B4P2AsSb (P-4m2)

The starting structure is that of BP (F-43m), with 1/4 of the P replaced by As and 1/4 of the P replaced by Sb in one ordered arrangement.

How was it computed?
VASP relaxed the cell in r2SCAN, with PBE PAW potentials (B, P, As, Sb), a 520 eV cutoff, Gaussian smearing of 0.02 eV. That geometry also served for the hybrid HSE06 (VASP).

Computing times, on virtual CPUs of a shared Intel Xeon server
Method | k-points | One run
r2SCAN (VASP) | 7×7×3 | not given
HLE17 (VASP) | 7×7×3 | not given
mBJ (VASP) | 7×7×3 | not given
HSE06 (VASP) | 4×4×2 | not given
PBE0 (PySCF) | 4×4×2 | 21 min on 1 CPU
PBE0 (VASP) | 4×4×2 | not given
One run is the wall time to compute the 8-atom cell from scratch, at fixed geometry with those k-points, plus any analysis of its bands, orbitals and charges, which differs between methods.

Spin-orbit coupling is left out of the properties listed below, though the crystal holds Sb. The formation energy's elemental references include orthorhombic P. The thermal expansion is from quasi-harmonic theory to first order, for the perfect crystal. Against 74 measured crystals, r2SCAN's mean coefficient was typically 10% off, and one time in ten 30% or more. PBEsol's was no worse, at 9% and 21%. The phonons were computed in supercells, with k-meshes of their own. The learned potential's expansion is only a rough guide: typically 10% off PBEsol's, and at times a third or more.

Where are the atoms?
data_B4P2AsSb
_symmetry_space_group_name_H-M 'P-4m2'
_symmetry_Int_Tables_number 115
_cell_length_a 3.368
_cell_length_b 3.368
_cell_length_c 9.605
_cell_angle_alpha 90
_cell_angle_beta 90
_cell_angle_gamma 90
loop_
_atom_site_label
_atom_site_fract_x
_atom_site_fract_y
_atom_site_fract_z
B1 0 0.5 0.1261
B2 0.5 0 0.3516
P1 0.5 0.5 0.2404
As1 0 0 0
Sb1 0 0 0.5

What does the calculation predict?
Property | r2SCAN | HSE06
Band gap (eV) | 0.83 | 1.37
Formation energy (eV/atom) | −0.096 | n/a
Volume per atom (Å³) | 13.62 | n/a
Mean linear thermal expansion coefficient at 300 K (10⁻⁶/K) | 3.83 | n/a

In r2SCAN the gap is indirect; the conduction edge is mainly B p, B s and P p. PBE0 typically makes a semiconductor's gap 0.5 eV too wide. The hybrid PBE0 in the program PySCF disagrees on the band gap, giving 2.13 eV. PBE0 typically makes a semiconductor's gap 0.5 eV too wide. The hybrid PBE0 in the program VASP disagrees on the band gap, giving 2.09 eV.

What is known of its stability?
At 0 K, r2SCAN finds no imaginary vibration at the zone centre.